Relaxed structures: Cd5Zn5S8Te2

In Cd5Zn5S8Te2, one Cd atom in 10 (site 5 of 5) was replaced by In, Sb or Tl. All runs used one cell of 40 atoms, in which the atoms and the lattice relaxed.

Cd5Zn5S8Te2 (started in P1), relaxed in r2SCAN:
{"group": "Cm", "cell": {"a": 29.026, "b": 4.096, "c": 8.188, "beta": 97.95}, "sites": [["Cd", "2a", 0.0054, 0, 0.0087], ["Cd", "2a", 0.0962, 0.5, 0.7873], ["Cd", "2a", 0.3052, 0.5, 0.4019], ["Cd", "2a", 0.4031, 0, 0.196], ["Cd", "2a", 0.4064, 0, 0.7075], ["S", "2a", 0.0465, 0.5, 0.5058], ["S", "2a", 0.0561, 0.5, 0.044], ["S", "2a", 0.1435, 0, 0.3282], ["S", "2a", 0.1473, 0, 0.8224], ["S", "2a", 0.3489, 0, 0.9218], ["S", "2a", 0.3559, 0, 0.4311], ["S", "2a", 0.4548, 0.5, 0.2366], ["S", "2a", 0.4594, 0.5, 0.7193], ["Te", "2a", 0.2437, 0.5, 0.1141], ["Te", "2a", 0.2447, 0.5, 0.631], ["Zn", "2a", 0.0024, 0, 0.4929], ["Zn", "2a", 0.099, 0.5, 0.3075], ["Zn", "2a", 0.1875, 0, 0.0977], ["Zn", "2a", 0.1893, 0, 0.5946], ["Zn", "2a", 0.304, 0.5, 0.9017]]}

Cd5Zn5S8Te2 (started in P1), relaxed in PBEsol (doubtful: it relaxed to a cell whose proportions differ from the given one's by over 8%):
{"group": "Cm", "cell": {"a": 28.82, "b": 4.062, "c": 8.115, "beta": 97.95}, "sites": [["Cd", "2a", 0.0937, 0.5, 0.2926], ["Cd", "2a", 0.0968, 0.5, 0.8039], ["Cd", "2a", 0.1948, 0, 0.5983], ["Cd", "2a", 0.4036, 0, 0.2123], ["Cd", "2a", 0.4948, 0.5, 0.9918], ["S", "2a", 0.0409, 0, 0.2806], ["S", "2a", 0.0452, 0, 0.7636], ["S", "2a", 0.1441, 0.5, 0.5692], ["S", "2a", 0.1509, 0.5, 0.0781], ["S", "2a", 0.3526, 0.5, 0.1775], ["S", "2a", 0.3565, 0.5, 0.6722], ["S", "2a", 0.4441, 0, 0.9567], ["S", "2a", 0.4535, 0, 0.4935], ["Te", "2a", 0.2551, 0, 0.3687], ["Te", "2a", 0.2561, 0, 0.8863], ["Zn", "2a", 0.1955, 0, 0.098], ["Zn", "2a", 0.3107, 0.5, 0.4058], ["Zn", "2a", 0.3124, 0.5, 0.9019], ["Zn", "2a", 0.4011, 0, 0.6925], ["Zn", "2a", 0.4976, 0.5, 0.5065]]}

Cd5Zn5S8Te2 (started in P1), relaxed in HSE06:
{"group": "Cm", "cell": {"a": 29.178, "b": 4.11, "c": 8.211, "beta": 97.98}, "sites": [["Cd", "2a", 0.0049, 0, 0.0081], ["Cd", "2a", 0.0966, 0.5, 0.7888], ["Cd", "2a", 0.3052, 0.5, 0.4022], ["Cd", "2a", 0.4033, 0, 0.1975], ["Cd", "2a", 0.4061, 0, 0.7062], ["S", "2a", 0.0467, 0.5, 0.5078], ["S", "2a", 0.0553, 0.5, 0.042], ["S", "2a", 0.1435, 0, 0.3271], ["S", "2a", 0.1472, 0, 0.8222], ["S", "2a", 0.3496, 0, 0.9225], ["S", "2a", 0.3557, 0, 0.4304], ["S", "2a", 0.4546, 0.5, 0.236], ["S", "2a", 0.4586, 0.5, 0.7198], ["Te", "2a", 0.2442, 0.5, 0.1144], ["Te", "2a", 0.245, 0.5, 0.631], ["Zn", "2a", 0.0023, 0, 0.4938], ["Zn", "2a", 0.0986, 0.5, 0.3064], ["Zn", "2a", 0.188, 0, 0.0976], ["Zn", "2a", 0.1895, 0, 0.5942], ["Zn", "2a", 0.3045, 0.5, 0.902]]}

In substituting for Cd (site 5 of 5) in Cd5Zn5S8Te2 (P1), 1 in 10, relaxed in r2SCAN:
40
Lattice="0.0001 8.2084 0 1.1131 4.1042 -8.1174 -14.573 -2.0522 -0.0877" pbc="T T T"
Cd -13.31 2.055 -8.122
Cd -13.312 6.154 -8.125
S -11.877 4.105 -7.824
S -11.886 8.207 -7.819
Zn -8.107 6.155 -7.373
Zn -8.101 10.263 -7.382
Te -6.487 4.107 -7.238
Te -6.49 8.206 -7.241
Cd -1.956 6.157 -6.574
In -1.86 10.261 -6.626
S -0.44 4.149 -6.14
S -0.439 8.164 -6.14
Zn -10.917 4.106 -5.687
Zn -10.922 8.206 -5.686
S -9.657 2.05 -5.531
S -9.651 6.158 -5.514
Cd -5.005 4.105 -4.912
Cd -5.007 8.207 -4.915
S -3.521 2.051 -4.686
S -3.568 6.157 -4.647
Zn -13.9 2.065 -4.138
Zn -13.9 6.143 -4.138
S -12.657 8.208 -4.061
S -12.631 4.104 -4.043
Zn -8.631 2.052 -3.374
Zn -8.604 6.157 -3.36
Te -7.049 4.091 -3.076
Te -7.047 8.222 -3.075
Cd -2.398 2.052 -2.397
Cd -2.406 6.157 -2.398
S -0.881 4.105 -2.261
S -0.879 8.208 -2.259
Cd -11.517 -0.001 -1.778
Cd -11.503 4.105 -1.759
S -10.071 2.047 -1.492
S -10.066 6.161 -1.496
Zn -5.643 0.023 -0.875
Zn -5.646 4.076 -0.876
S -4.335 2.051 -0.681
S -4.395 6.156 -0.733

In substituting for Cd (site 5 of 5) in Cd5Zn5S8Te2 (P1), 1 in 10, relaxed in PBEsol (doubtful: it relaxed to a cell whose proportions differ from the given one's by over 8%):
40
Lattice="-0.0001 8.1435 0.0001 1.1134 4.0717 -8.0521 -14.4643 -2.0358 -0.0715" pbc="T T T"
Cd -13.204 2.036 -8.055
Cd -13.206 6.107 -8.058
S -11.788 4.073 -7.756
S -11.79 8.142 -7.753
Zn -8.039 6.106 -7.303
Zn -8.034 10.181 -7.31
Te -6.428 4.074 -7.177
Te -6.43 8.141 -7.18
Cd -1.935 6.108 -6.513
In -1.864 10.179 -6.538
S -0.434 4.109 -6.106
S -0.433 8.107 -6.106
Zn -10.829 4.074 -5.632
Zn -10.832 8.141 -5.631
S -9.577 2.035 -5.479
S -9.571 6.109 -5.463
Cd -4.972 4.081 -4.864
Cd -4.974 8.134 -4.866
S -3.516 2.035 -4.622
S -3.538 6.108 -4.604
Zn -13.793 2.044 -4.094
Zn -13.793 6.1 -4.094
S -12.538 4.072 -4.004
S -12.556 8.144 -4.016
Zn -8.561 2.036 -3.337
Zn -8.539 6.108 -3.323
Te -6.989 4.061 -3.032
Te -6.988 8.154 -3.032
Cd -2.377 2.035 -2.364
Cd -2.382 6.108 -2.377
S -0.877 4.072 -2.249
S -0.875 8.143 -2.247
Cd -11.428 0 -1.75
Cd -11.417 4.072 -1.739
S -9.994 2.032 -1.471
S -9.991 6.112 -1.473
Zn -5.58 0.026 -0.851
Zn -5.58 4.046 -0.851
S -4.293 2.036 -0.666
S -4.336 6.108 -0.704

In substituting for Cd (site 5 of 5) in Cd5Zn5S8Te2 (P1), 1 in 10, relaxed in HSE06:
40
Lattice="-0.0009 8.2429 -0.0005 1.1379 4.1218 -8.1498 -14.6339 -2.0591 -0.051" pbc="T T T"
Cd -13.353 2.061 -8.14
Cd -13.354 6.184 -8.142
S -11.931 4.123 -7.843
S -11.929 8.244 -7.842
Zn -8.114 6.182 -7.385
Zn -8.111 10.305 -7.39
Te -6.488 8.243 -7.25
Te -6.486 4.124 -7.248
Cd -1.949 6.182 -6.571
In -1.89 10.303 -6.58
S -0.451 4.135 -6.199
S -0.451 8.229 -6.199
Zn -10.954 4.124 -5.693
Zn -10.955 8.243 -5.693
S -9.675 2.062 -5.53
S -9.673 6.184 -5.521
Cd -5.032 4.137 -4.906
Cd -5.033 8.23 -4.908
S -3.554 2.062 -4.681
S -3.58 6.184 -4.655
Zn -13.956 2.065 -4.132
Zn -13.956 6.18 -4.132
S -12.683 4.123 -4.038
S -12.691 8.244 -4.043
Zn -8.645 2.061 -3.355
Zn -8.633 6.183 -3.348
Te -7.057 4.116 -3.049
Te -7.057 8.251 -3.049
Cd -2.402 2.06 -2.395
Cd -2.402 6.183 -2.413
S -0.892 4.121 -2.282
S -0.891 8.244 -2.281
Cd -11.557 0.001 -1.747
Cd -11.551 4.123 -1.744
S -10.117 2.06 -1.48
S -10.115 6.185 -1.482
Zn -5.635 0.029 -0.839
Zn -5.635 4.096 -0.839
S -4.323 2.062 -0.662
S -4.34 6.184 -0.664

Sb substituting for Cd (site 5 of 5) in Cd5Zn5S8Te2 (P1), 1 in 10, spin-polarized, relaxed in r2SCAN:
40
Lattice="-0.0007 8.1837 -0.0008 1.0955 4.0926 -8.1354 -14.6003 -2.0447 -0.1221" pbc="T T T"
Cd -13.346 2.054 -8.168
Cd -13.347 6.132 -8.173
S -11.906 4.094 -7.858
S -11.927 8.184 -7.841
Zn -8.142 6.137 -7.389
Zn -8.13 10.234 -7.413
Te -6.524 4.098 -7.237
Te -6.528 8.181 -7.239
Sb -1.512 10.227 -7.057
Cd -2.048 6.138 -6.584
S -0.408 4.206 -6.092
S -0.404 8.066 -6.092
Zn -10.966 4.096 -5.71
Zn -10.963 8.183 -5.709
S -9.708 2.048 -5.56
S -9.698 6.139 -5.536
Cd -4.981 4.02 -4.923
Cd -4.983 8.259 -4.925
S -3.451 2.045 -4.751
S -3.619 6.14 -4.659
Zn -13.943 2.056 -4.098
Zn -13.943 6.129 -4.098
S -12.694 8.185 -4.069
S -12.67 4.093 -4.041
Zn -8.678 2.049 -3.407
Zn -8.621 6.138 -3.39
Te -7.085 4.065 -3.134
Te -7.087 8.214 -3.134
Cd -2.474 2.045 -2.454
Cd -2.437 6.139 -2.413
S -0.914 4.079 -2.232
S -0.912 8.197 -2.229
Cd -11.525 -0.002 -1.792
Cd -11.522 4.095 -1.76
S -10.091 2.044 -1.5
S -10.078 6.141 -1.515
Zn -5.735 0.034 -0.912
Zn -5.735 4.063 -0.911
S -4.562 6.141 -0.925
S -4.372 2.048 -0.684

Sb substituting for Cd (site 5 of 5) in Cd5Zn5S8Te2 (P1), 1 in 10, spin-polarized, relaxed in PBEsol (doubtful: it relaxed to a cell whose proportions differ from the given one's by over 8%):
40
Lattice="-0.0007 8.127 -0.0006 1.0813 4.064 -8.0523 -14.4822 -2.0304 -0.1304" pbc="T T T"
Cd -13.259 2.04 -8.087
Cd -13.258 6.089 -8.093
S -11.826 4.065 -7.791
S -11.85 8.128 -7.773
Zn -8.088 6.095 -7.317
Zn -8.073 10.163 -7.343
Te -6.477 4.072 -7.168
Te -6.481 8.122 -7.171
Sb -1.528 10.156 -6.971
Cd -2.045 6.096 -6.52
S -0.421 4.19 -6.022
S -0.416 7.997 -6.024
Zn -10.883 4.067 -5.659
Zn -10.881 8.126 -5.657
S -9.635 2.033 -5.514
S -9.626 6.097 -5.487
Cd -4.923 3.991 -4.893
Cd -4.927 8.202 -4.896
S -3.379 2.032 -4.772
S -3.591 6.098 -4.596
Zn -13.834 2.045 -4.055
Zn -13.834 6.084 -4.055
S -12.572 4.064 -4.001
S -12.6 8.128 -4.03
Zn -8.606 2.034 -3.383
Zn -8.54 6.095 -3.371
Te -7.01 4.033 -3.116
Te -7.012 8.16 -3.116
Cd -2.454 2.031 -2.448
Cd -2.422 6.097 -2.36
S -0.924 4.051 -2.202
S -0.922 8.141 -2.2
Cd -11.431 -0.004 -1.779
Cd -11.426 4.069 -1.744
S -10.008 2.03 -1.493
S -9.989 6.099 -1.511
Zn -5.68 0.047 -0.903
Zn -5.68 4.021 -0.902
S -4.534 6.098 -0.891
S -4.33 2.034 -0.692

Sb substituting for Cd (site 5 of 5) in Cd5Zn5S8Te2 (P1), 1 in 10, spin-polarized, relaxed in HSE06:
40
Lattice="-0.0003 8.2108 -0.0004 1.1053 4.1057 -8.1623 -14.6752 -2.0521 -0.1154" pbc="T T T"
Cd -13.419 2.058 -8.199
Cd -13.421 6.154 -8.203
S -11.985 4.107 -7.894
S -12.002 8.21 -7.877
Zn -8.164 6.157 -7.411
Zn -8.155 10.266 -7.433
Te -6.538 4.11 -7.259
Te -6.542 8.208 -7.261
Sb -1.529 10.262 -7.045
Cd -2.045 6.158 -6.588
S -0.404 4.212 -6.124
S -0.403 8.103 -6.124
Zn -11.027 4.109 -5.733
Zn -11.024 8.209 -5.73
S -9.754 2.054 -5.582
S -9.743 6.159 -5.558
Cd -5.014 4.038 -4.932
Cd -5.017 8.279 -4.934
S -3.499 2.052 -4.745
S -3.641 6.159 -4.685
Zn -14.015 2.063 -4.1
Zn -14.016 6.149 -4.1
S -12.752 8.211 -4.06
S -12.728 4.106 -4.036
Zn -8.714 2.055 -3.417
Zn -8.662 6.158 -3.397
Te -7.115 4.08 -3.136
Te -7.117 8.238 -3.136
Cd -2.489 2.052 -2.461
Cd -2.457 6.159 -2.438
S -0.936 4.097 -2.238
S -0.935 8.22 -2.236
Cd -11.577 -0.001 -1.778
Cd -11.573 4.108 -1.751
S -10.145 2.051 -1.503
S -10.135 6.161 -1.515
Zn -5.742 0.031 -0.911
Zn -5.742 4.076 -0.91
S -4.553 6.159 -0.923
S -4.37 2.053 -0.672

Tl substituting for Cd (site 5 of 5) in Cd5Zn5S8Te2 (P1), 1 in 10, spin-polarized, relaxed in r2SCAN:
40
Lattice="0.0001 8.2104 0 1.1086 4.1052 -8.1269 -14.6122 -2.0528 -0.1016" pbc="T T T"
Cd -13.331 2.074 -8.139
Cd -13.335 6.137 -8.142
S -11.876 4.107 -7.852
S -11.935 8.208 -7.833
Zn -8.123 6.154 -7.385
Zn -8.124 10.266 -7.395
Te -6.504 4.105 -7.252
Te -6.509 8.211 -7.258
Tl -1.86 10.263 -6.663
Cd -1.984 6.158 -6.591
S -0.377 4.251 -6.131
S -0.376 8.065 -6.13
Zn -10.95 4.109 -5.699
Zn -10.968 8.206 -5.702
S -9.694 2.047 -5.549
S -9.682 6.163 -5.532
Cd -5.036 4.102 -4.913
Cd -5.042 8.213 -4.917
S -3.601 6.159 -4.68
S -3.601 2.05 -4.61
Zn -13.933 2.082 -4.143
Zn -13.934 6.128 -4.142
S -12.701 8.21 -4.071
S -12.638 4.105 -4.026
Zn -8.672 2.053 -3.392
Zn -8.643 6.157 -3.371
Te -7.097 4.09 -3.097
Te -7.097 8.225 -3.094
Cd -2.402 2.051 -2.39
Cd -2.416 6.159 -2.447
S -0.884 4.112 -2.25
S -0.882 8.203 -2.247
Cd -11.531 0.001 -1.805
Cd -11.523 4.104 -1.741
S -10.092 2.047 -1.495
S -10.091 6.163 -1.498
Zn -5.679 0.022 -0.907
Zn -5.68 4.084 -0.907
S -4.47 6.158 -0.88
S -4.357 2.053 -0.685

Tl substituting for Cd (site 5 of 5) in Cd5Zn5S8Te2 (P1), 1 in 10, spin-polarized, relaxed in PBEsol (doubtful: it relaxed to a cell whose proportions differ from the given one's by over 8%):
40
Lattice="0.0001 8.1416 0 1.1055 4.0708 -8.057 -14.5039 -2.0356 -0.0917" pbc="T T T"
Cd -13.232 2.054 -8.07
Cd -13.237 6.087 -8.074
S -11.791 4.073 -7.785
S -11.844 8.139 -7.768
Zn -8.058 6.103 -7.314
Zn -8.06 10.18 -7.323
Te -6.446 4.07 -7.186
Te -6.451 8.142 -7.191
Tl -1.857 10.177 -6.586
Cd -1.962 6.107 -6.526
S -0.374 4.209 -6.088
S -0.374 8.004 -6.088
Zn -10.867 4.075 -5.647
Zn -10.882 8.137 -5.649
S -9.619 2.031 -5.5
S -9.606 6.11 -5.482
Cd -4.997 4.072 -4.864
Cd -5.004 8.14 -4.868
S -3.585 2.033 -4.558
S -3.571 6.108 -4.633
Zn -13.829 2.062 -4.101
Zn -13.829 6.08 -4.1
S -12.546 4.071 -3.986
S -12.603 8.141 -4.028
Zn -8.605 2.036 -3.362
Zn -8.578 6.105 -3.338
Te -7.037 4.057 -3.059
Te -7.038 8.155 -3.057
Cd -2.384 2.034 -2.363
Cd -2.396 6.107 -2.418
S -0.883 4.076 -2.236
S -0.88 8.136 -2.232
Cd -11.444 0.001 -1.781
Cd -11.436 4.069 -1.723
S -10.014 2.03 -1.477
S -10.016 6.111 -1.479
Zn -5.621 0.024 -0.888
Zn -5.622 4.046 -0.888
S -4.422 6.106 -0.856
S -4.317 2.035 -0.671
